Relaxed structures: YHfP2

Films of YHfP2 with (11-20) faces were cut to different thicknesses. Each has the bulk's composition, and bare surfaces. Indices refer to the conventional cell of the ordered crystal (R-3m). The in-plane lattice was held at the bulk's, and all atoms relaxed.

YHfP2 (R-3m), relaxed in PBEsol:
{"group": "R-3m", "cell": {"a": 3.785, "c": 18.769}, "sites": [["Hf", "3b", 0, 0, 0.5], ["P", "6c", 0, 0, 0.244], ["Y", "3a", 0, 0, 0]]}

YHfP2 (R-3m), relaxed in r2SCAN+SOC:
{"group": "R-3m", "cell": {"a": 3.825, "c": 18.966}, "sites": [["Hf", "3b", 0, 0, 0.5], ["P", "6c", 0, 0, 0.2436], ["Y", "3a", 0, 0, 0]]}

The (11-20) surface of YHfP2 (R-3m), 3.8 Å film, relaxed in r2SCAN:
8
Lattice="6.6986 -0.005 0 -2.1812 6.2584 0 0 0 14.8909" pbc="T T F"
P 1.255 1.439 6.354
P 3.263 4.814 6.354
Y -1.091 3.129 6.646
Hf 3.349 -0.002 7.043
Hf 2.259 3.127 7.848
Y 0 0 8.245
P 4.353 1.685 8.537
P 0.164 4.569 8.537

The (11-20) surface of YHfP2 (R-3m), 3.8 Å film, relaxed in PBEsol:
8
Lattice="6.627 -0.0045 0 -2.1575 6.1904 0 0 0 14.8909" pbc="T T F"
P 1.23 1.421 6.353
P 3.239 4.765 6.353
Y -1.079 3.095 6.64
Hf 3.314 -0.002 7.037
Hf 2.235 3.093 7.854
Y 0 0 8.251
P 4.318 1.67 8.538
P 0.151 4.516 8.538

The (11-20) surface of YHfP2 (R-3m), 3.8 Å film, relaxed in r2SCAN+SOC:
8
Lattice="6.6968 -0.0047 0 -2.1804 6.2561 0 0 0 14.8909" pbc="T T F"
P 1.255 1.438 6.353
P 3.261 4.814 6.353
Y -1.09 3.128 6.645
Hf 3.348 -0.002 7.044
Hf 2.258 3.126 7.847
Y 0 0 8.246
P 4.351 1.686 8.537
P 0.165 4.566 8.537

The (11-20) surface of YHfP2 (R-3m), 5.7 Å film, relaxed in r2SCAN:
12
Lattice="6.6986 -0.005 0 -2.1812 6.2584 0 0 0 16.7818" pbc="T T F"
P 1.33 1.538 6.387
P 3.188 4.715 6.387
Y -1.091 3.129 6.503
Hf 3.349 -0.002 6.83
Y 0 0 8.391
P 4.439 1.638 8.391
Hf 2.259 3.127 8.391
P 0.078 4.616 8.391
Hf 3.349 -0.002 9.952
Y -1.091 3.129 10.279
P 1.33 1.538 10.395
P 3.188 4.715 10.395

The (11-20) surface of YHfP2 (R-3m), 5.7 Å film, relaxed in PBEsol:
12
Lattice="6.627 -0.0045 0 -2.1575 6.1904 0 0 0 16.7818" pbc="T T F"
P 1.31 1.531 6.393
P 3.16 4.655 6.393
Y -1.079 3.095 6.514
Hf 3.314 -0.002 6.831
Y 0 0 8.391
P 4.398 1.62 8.391
Hf 2.235 3.093 8.391
P 0.071 4.566 8.391
Hf 3.314 -0.002 9.951
Y -1.079 3.095 10.267
P 1.31 1.531 10.389
P 3.16 4.655 10.389

The (11-20) surface of YHfP2 (R-3m), 5.7 Å film, relaxed in r2SCAN+SOC:
12
Lattice="6.6968 -0.0047 0 -2.1804 6.2561 0 0 0 16.7818" pbc="T T F"
P 1.331 1.538 6.387
P 3.185 4.714 6.387
Y -1.09 3.128 6.502
Hf 3.348 -0.002 6.831
Y 0 0 8.391
P 4.438 1.638 8.391
Hf 2.258 3.126 8.391
P 0.078 4.613 8.391
Hf 3.348 -0.002 9.951
Y -1.09 3.128 10.279
P 1.331 1.538 10.395
P 3.185 4.714 10.395

The (11-20) surface of YHfP2 (R-3m), 7.6 Å film, relaxed in r2SCAN:
16
Lattice="6.6986 -0.005 0 -2.1812 6.2584 0 0 0 18.6727" pbc="T T F"
P 1.337 1.528 6.343
P 3.18 4.725 6.343
Y -1.091 3.129 6.567
Hf 3.349 -0.002 6.873
Hf 2.259 3.127 8.24
Y 0 0 8.271
P 4.401 1.575 8.44
P 0.116 4.678 8.44
P 1.207 1.549 10.233
P 3.311 4.704 10.233
Hf 3.349 -0.002 10.433
Y -1.091 3.129 10.402
Hf 2.259 3.127 11.8
Y 0 0 12.106
P 4.27 1.596 12.33
P 0.247 4.657 12.33

The (11-20) surface of YHfP2 (R-3m), 7.6 Å film, relaxed in PBEsol:
16
Lattice="6.627 -0.0045 0 -2.1575 6.1904 0 0 0 18.6727" pbc="T T F"
P 1.321 1.519 6.359
P 3.148 4.667 6.359
Y -1.079 3.095 6.601
Hf 3.314 -0.002 6.893
Y 0 0 8.279
Hf 2.235 3.093 8.269
P 4.362 1.56 8.465
P 0.107 4.626 8.465
P 1.186 1.53 10.208
P 3.283 4.656 10.208
Hf 3.314 -0.002 10.404
Y -1.079 3.095 10.394
Hf 2.235 3.093 11.78
Y 0 0 12.072
P 4.227 1.572 12.313
P 0.242 4.614 12.313

The (11-20) surface of YHfP2 (R-3m), 7.6 Å film, relaxed in r2SCAN+SOC:
16
Lattice="6.6968 -0.0047 0 -2.1804 6.2561 0 0 0 18.6727" pbc="T T F"
P 1.339 1.528 6.344
P 3.178 4.724 6.344
Y -1.09 3.128 6.567
Hf 3.348 -0.002 6.875
Hf 2.258 3.126 8.242
Y 0 0 8.271
P 4.4 1.575 8.441
P 0.116 4.676 8.441
P 1.207 1.548 10.232
P 3.31 4.704 10.232
Hf 3.348 -0.002 10.43
Y -1.09 3.128 10.402
Hf 2.258 3.126 11.798
Y 0 0 12.106
P 4.268 1.596 12.329
P 0.249 4.656 12.329
